Relaxed structures: Pb2FeTaO6

Biaxial strain was applied to Pb2FeTaO6 in the (010) plane. Positive strain is tensile. Indices refer to the conventional cell of the ordered crystal (Pmm2). On the tetragonal axes of the simpler crystal in which Fe and Pb aren't told apart, (010) is of the type {001}. The atoms and the rest of the lattice relaxed, so that the only stress is the imposed one.

Pb2FeTaO6 (Pmm2), -2% biaxial strain in the (010) plane, spin-polarized, not the ground state, relaxed in PBE (VASP):
{"group": "Pmm2", "cell": {"a": 3.902, "b": 8.408, "c": 3.985}, "sites": [["Fe", "1c", 0.5, 0, 0.4517], ["O", "1a", 0, 0, 0.4713], ["O", "1b", 0, 0.5, 0.4999], ["O", "1c", 0.5, 0, 0.9626], ["O", "1d", 0.5, 0.5, 0.9772], ["O", "2h", 0.5, 0.2608, 0.4899], ["Pb", "2g", 0, 0.2185, 0.9117], ["Ta", "1d", 0.5, 0.5, 0.4536]]}

Pb2FeTaO6 (Pmm2), -1% biaxial strain in the (010) plane, spin-polarized, not the ground state, relaxed in PBE (VASP):
{"group": "Pmm2", "cell": {"a": 3.941, "b": 8.336, "c": 4.026}, "sites": [["Fe", "1c", 0.5, 0, 0.4481], ["O", "1a", 0, 0, 0.4748], ["O", "1b", 0, 0.5, 0.4979], ["O", "1c", 0.5, 0, 0.9662], ["O", "1d", 0.5, 0.5, 0.9798], ["O", "2h", 0.5, 0.2601, 0.4957], ["Pb", "2g", 0, 0.2187, 0.9053], ["Ta", "1d", 0.5, 0.5, 0.451]]}

Pb2FeTaO6 (Pmm2), +1% biaxial strain in the (010) plane, spin-polarized, not the ground state, relaxed in PBE (VASP):
{"group": "Pmm2", "cell": {"a": 4.021, "b": 8.198, "c": 4.107}, "sites": [["Fe", "1c", 0.5, 0, 0.4355], ["O", "1a", 0, 0, 0.4851], ["O", "1b", 0, 0.5, 0.4955], ["O", "1c", 0.5, 0, 0.9765], ["O", "1d", 0.5, 0.5, 0.9863], ["O", "2h", 0.5, 0.259, 0.5069], ["Pb", "2g", 0, 0.2198, 0.8911], ["Ta", "1d", 0.5, 0.5, 0.4448]]}

Pb2FeTaO6 (Pmm2), +2% biaxial strain in the (010) plane, spin-polarized, not the ground state, relaxed in PBE (VASP):
{"group": "Pmm2", "cell": {"a": 4.061, "b": 8.129, "c": 4.148}, "sites": [["Fe", "1c", 0.5, 0, 0.4316], ["O", "1a", 0, 0, 0.4888], ["O", "1b", 0, 0.5, 0.4943], ["O", "1c", 0.5, 0, 0.9807], ["O", "1d", 0.5, 0.5, 0.9896], ["O", "2h", 0.5, 0.2583, 0.5106], ["Pb", "2g", 0, 0.2205, 0.8858], ["Ta", "1d", 0.5, 0.5, 0.4418]]}

Pb2FeTaO6 (Pmm2), +2% biaxial strain in the (010) plane, other dimensions held, spin-polarized, not the ground state, relaxed in PBE (VASP):
{"group": "Pmm2", "cell": {"a": 4.061, "b": 8.27, "c": 4.148}, "sites": [["Fe", "1c", 0.5, 0, 0.4301], ["O", "1a", 0, 0, 0.49], ["O", "1b", 0, 0.5, 0.498], ["O", "1c", 0.5, 0, 0.9808], ["O", "1d", 0.5, 0.5, 0.9928], ["O", "2h", 0.5, 0.2606, 0.5114], ["Pb", "2g", 0, 0.2203, 0.8803], ["Ta", "1d", 0.5, 0.5, 0.4445]]}
